Relaxed structures: Ti2NbCo3

In Ti2NbCo3, every Co atom was replaced by Ni, Cu, Ru or Pt. Each began in the structure of Ti2NbCo3, and the atoms and the lattice relaxed within its symmetry.

Ti2NbRu3 (Amm2), held on the lattice of Ti2NbCo3, relaxed in PBEsol (VASP):
{"group": "Amm2", "cell": {"a": 4.244, "b": 2.693, "c": 13.906}, "sites": [["Nb", "2a", 0, 0, 0.5622], ["Ru", "2a", 0, 0, 0.227], ["Ru", "2b", 0.5, 0, 0.1139], ["Ru", "2b", 0.5, 0, 0.7765], ["Ti", "2a", 0, 0, 0.8812], ["Ti", "2b", 0.5, 0, 0.4392]]}
